Sr4Zr3PbO12 (P-1)

Sr4Zr3PbO12 was modelled from SrZrO3 (Pnma) by replacing 25% of the Zr by Pb in an ordered pattern.

How was it computed?
Our DFT code relaxed the cell in r2SCAN, with our DFT code's soft PAW datasets, plane waves to 500 eV, Gaussian smearing of 0.02 eV. That geometry also served for the hybrid HSE06 (our DFT code). A copy was also relaxed with PBEsol (our DFT code).

Computing times, on virtual CPUs of a shared AMD EPYC server
Method | k-points | One run
r2SCAN (our DFT code) | 4×3×4 | 99 s on 1 CPU
PBEsol (our DFT code) | 4×3×4 | 53 s on 1 CPU
rSCAN (VASP) | 4×3×4 | not given
mBEEF (VASP) | 4×3×4 | not given
HSE06 (our DFT code) | 2×2×2 | 75 s on 1 CPU
HSE06+BSE (VASP) | 4×3×4 | not given
One run is the wall time to compute the 20-atom cell from scratch, at fixed geometry with those k-points, plus any analysis of its bands, orbitals and charges, which differs between methods. The time of a method with +BSE in its name includes its semilocal bands and screening, but not the run whose gap it borrows.

Spin-orbit coupling is left out of the properties listed below, though the crystal holds Pb.

Where are the atoms?
The crystal is triclinic (P-1). Its primitive cell in fractional coordinates:
a, b, c = 5.872, 8.244, 5.811 Å; α, β, γ = 90°, 89.98°, 89.86°
O 0.4797 0.2504 0.5757
O 0.5203 0.7496 0.4243
O 0.0224 0.745 0.0811
O 0.9776 0.255 0.9189
O 0.2161 0.5395 0.7157
O 0.7839 0.4605 0.2843
O 0.2842 0.4597 0.2158
O 0.7158 0.5403 0.7842
O 0.704 0.9573 0.7877
O 0.296 0.0427 0.2123
O 0.7868 0.0433 0.297
O 0.2132 0.9567 0.703
Sr 0.0347 0.2523 0.4909
Sr 0.9653 0.7477 0.5091
Sr 0.4657 0.748 0.9937
Sr 0.5343 0.252 0.0063
Pb 0 0 0
Zr 0.5 0 0.5
Zr 0.5 0.5 0.5
Zr 0 0.5 0

What does the calculation predict?
Property | Method and value
Band gap (eV) | r2SCAN gives 2.94, HSE06 gives 3.89, PBEsol gives 2.45
Formation energy (eV/atom) | r2SCAN gives −3.182, PBEsol gives −2.985
Volume per atom (Å³) | r2SCAN gives 14.07, PBEsol gives 13.87
Mean static permittivity | r2SCAN gives 30.1, PBEsol gives 31.8

In r2SCAN the gap is nearly direct; the valence edge is mainly O p; the conduction edge is mainly Pb s, O p and Zr d. Excitons were added by the Bethe-Salpeter equation (HSE06+BSE, in VASP), on r2SCAN bands moved rigidly to the gap of HSE06. The equation's k-mesh and limited bands can put its refractive index 5% off, or 10% near the absorption edge. HSE06's gap is often 1 to 3 eV too narrow in a wide-gap crystal, and about 1 eV in a thin film, which puts the excitons too low by as much, and an index up to 15% too high. In HSE06+BSE, the mean refractive index at 589 nm is 2.17.

What is known of its stability?
At 0 K, r2SCAN finds no imaginary vibration at the zone centre.